Relaxed structures: Ge3C

One point defect at a time was put into Ge3C: Ge vacancy (next to 4 Ge); C-on-Ge antisite (next to 4 Ge); Ge vacancy (next to 2 C and 2 Ge). The perfect cell has 32 atoms. Its lattice was held, and the atoms relaxed.

A neutral Ge vacancy (next to 4 Ge) in Ge3C (P-4m2), 32-atom cell, relaxed in PBE (GPAW):
{"group": "I-42m", "cell": {"a": 10.305, "c": 10.593}, "sites": [["C", "16j", 0.0035, 0.249, 0.7436], ["Ge", "2b", 0, 0, 0.5], ["Ge", "4c", 0, 0.5, 0], ["Ge", "8i", 0.0958, 0.0958, 0.1577], ["Ge", "8i", 0.1359, 0.1359, 0.6376], ["Ge", "8i", 0.2265, 0.2265, 0.0006], ["Ge", "16j", 0.124, 0.3721, 0.8518]]}

A neutral C-on-Ge antisite (next to 4 Ge) in Ge3C (P-4m2), 32-atom cell, relaxed in PBE (GPAW):
{"group": "I-42m", "cell": {"a": 10.305, "c": 10.593}, "sites": [["C", "2a", 0, 0, 0], ["C", "16j", 0.0036, 0.2448, 0.7579], ["Ge", "2b", 0, 0, 0.5], ["Ge", "4c", 0, 0.5, 0], ["Ge", "8i", 0.1111, 0.1111, 0.1244], ["Ge", "8i", 0.1256, 0.1256, 0.6505], ["Ge", "8i", 0.2496, 0.2496, 0.0003], ["Ge", "16j", 0.1234, 0.3698, 0.3501]]}

A neutral Ge vacancy (next to 2 C and 2 Ge) in Ge3C (P-4m2), 32-atom cell, relaxed in PBE (GPAW):
{"group": "Fmm2", "cell": {"a": 14.574, "b": 14.574, "c": 10.593}, "sites": [["C", "8d", 0.1199, 0, 0.6281], ["C", "8d", 0.1464, 0, 0.1188], ["C", "16e", 0.1235, 0.2485, 0.1252], ["Ge", "4a", 0, 0, 0.7317], ["Ge", "8b", 0.25, 0.25, 0.2255], ["Ge", "8c", 0, 0.0897, 0.3577], ["Ge", "8c", 0, 0.1303, 0.88], ["Ge", "8c", 0, 0.2375, 0.2299], ["Ge", "8d", 0.243, 0, 0.7268], ["Ge", "16e", 0.1183, 0.1234, 0.5221], ["Ge", "16e", 0.1274, 0.1209, 0.0288], ["Ge", "16e", 0.2482, 0.1257, 0.3756]]}
